Crystal record: Co3Fe2Ni (Pmm2)

This crystal was modelled from Mn3Fe2Ni (Pmm2; itself made from Fe by substitution) by replacing Mn by Co.

How was it computed?
PBEsol: plane-wave DFT, gave the structure
MACE-MPA-0: machine-learned potential, relaxed for itself
r2SCAN: meta-GGA DFT, at the PBEsol geometry

Computing times, on virtual CPUs of a shared Intel Xeon (Granite Rapids) server
Method | k-points | One run
PBEsol | 16×11×6 | 1.9 min on 8 CPUs
r2SCAN | 16×11×6 | 5.1 min on 4 CPUs
MACE-MPA-0 | n/a | under 1 s on 1 CPU
One run is the wall time to compute the 6-atom cell from scratch, at fixed geometry with those k-points, plus any analysis of its bands, orbitals and charges, which differs between methods.

The density of states is a broadened average over interpolated bands, and can be 20% or more from the value at the Fermi level itself. Bulk Co3Fe2Ni was computed with parallel spins. At its relaxed geometry under PBEsol, the lower of two antiparallel starts ends about 20 meV per magnetic atom higher, and no other order was tried.

Where are the atoms?
The crystal is orthorhombic (Pmm2). Its primitive cell in JSON:
{"lattice_angstrom": [[2.4658, 0.0, 0.0], [0.0, 3.486, 0.0], [0.0, 0.0, 7.4588]], "species": ["Co", "Co", "Co", "Fe", "Fe", "Ni"], "fractional": [[0.0, 0.0, 0.9981], [0.5, 0.5, 0.5029], [0.0, 0.0, 0.6653], [0.0, 0.0, 0.3338], [0.5, 0.5, 0.8344], [0.5, 0.5, 0.1655]]}

What is known of its stability?
At 0 K, MACE-MPA-0 finds no imaginary vibration in a supercell of 48 atoms. In PBEsol it is unstable against its elements.

What does the calculation predict?
Property | PBEsol | MACE-MPA-0 | r2SCAN
Formation energy (eV/atom) | 0.029 | 0.027 | n/a
Spin moment per atom (μB) | 1.74 | n/a | 1.92
Volume per atom (Å³) | 10.69 | 11.35 | n/a
Bulk modulus (GPa) | n/a | 163 | n/a
Density of states at E_F (states/eV per atom) | 1.05 | n/a | 0.82

It has no band gap in PBEsol, and the states at the Fermi level are mainly Co d and Fe d.